Relaxed structures: GeSi5N8

In GeSi5N8, one Si atom in 15 (site 5 of 5) was replaced by In or Bi. All runs used one cell of 42 atoms, in which the atoms and the lattice relaxed.

In substituting for Si (site 5 of 5) in GeSi5N8 (Pm), 1 in 15, spin-polarized, relaxed in PBE (GPAW):
42
Lattice="-3.9205 0 6.8285 3.8943 0 6.8134 0 8.9942 0" pbc="T T T"
N -1.129 4.516 2.263
N -1.129 7.476 2.263
N -1.025 1.499 2.359
Ge -0.212 3.021 2.802
Ge -0.192 5.996 2.786
Ge -0.212 8.971 2.802
N 0.005 3.036 4.641
N 0.029 5.996 4.638
N 0.005 8.956 4.641
N 2.509 4.522 4.69
N 2.509 7.47 4.69
N 2.46 1.499 4.921
Si 1.65 3.061 5.243
Si 1.65 8.932 5.243
Si 1.681 5.996 5.253
Si -1.436 3.006 5.649
Si -1.434 5.996 5.629
Si -1.436 8.986 5.649
N -1.449 1.499 6.63
N -1.482 4.509 6.595
N -1.482 7.483 6.595
N 1.444 3.256 6.912
N 1.444 8.736 6.912
N 1.485 5.996 7.013
In 1.265 1.499 7.911
Si 1.414 4.556 7.978
Si 1.414 7.436 7.978
Si -1.725 1.499 8.401
Si -1.613 4.506 8.356
Si -1.613 7.487 8.356
N -2.469 3.039 8.795
N -2.418 5.996 8.821
N -2.469 8.953 8.795
N 0.013 4.494 9.064
N 0.013 7.498 9.064
N -0.257 1.499 9.301
Si 0.22 4.499 10.837
Si 0.22 7.494 10.837
Si 0.133 1.499 10.982
N 1.013 0.001 11.415
N 1.013 2.997 11.415
N 1.047 5.996 11.357

Bi substituting for Si (site 5 of 5) in GeSi5N8 (Pm), 1 in 15, spin-polarized, relaxed in PBE (GPAW):
42
Lattice="-3.9244 0 6.8511 3.867 0 6.8179 0 9.0518 0" pbc="T T T"
N -1.159 4.561 2.344
N -1.159 7.508 2.344
N -1.085 1.509 2.391
Ge -0.249 3.048 2.833
Ge -0.188 6.035 2.83
Ge -0.249 9.021 2.833
N 2.491 4.562 4.638
N 2.491 7.507 4.638
N -0.008 3.037 4.672
N 0.029 6.035 4.675
N -0.008 9.032 4.672
N 2.433 1.509 4.936
Si 1.652 3.101 5.208
Si 1.682 6.035 5.249
Si 1.652 8.968 5.208
Si -1.439 6.035 5.648
Si -1.457 3.031 5.67
Si -1.457 9.039 5.67
N -1.489 4.535 6.613
N -1.489 7.534 6.613
N -1.47 1.509 6.666
N 1.62 3.364 6.892
N 1.62 8.705 6.892
N 1.512 6.035 7.02
Bi 1.168 1.509 7.862
Si 1.412 4.621 8.004
Si 1.412 7.448 8.004
Si -1.801 1.509 8.443
Si -1.644 4.531 8.373
Si -1.644 7.538 8.373
N -2.535 3.064 8.801
N -2.444 6.035 8.827
N -2.535 9.005 8.801
N -0.005 4.506 9.052
N -0.005 7.563 9.052
N -0.35 1.509 9.373
Si 0.209 4.529 10.827
Si 0.209 7.54 10.827
Si 0.104 1.509 11.025
N 0.978 0.002 11.438
N 0.978 3.015 11.438
N 1.016 6.035 11.373
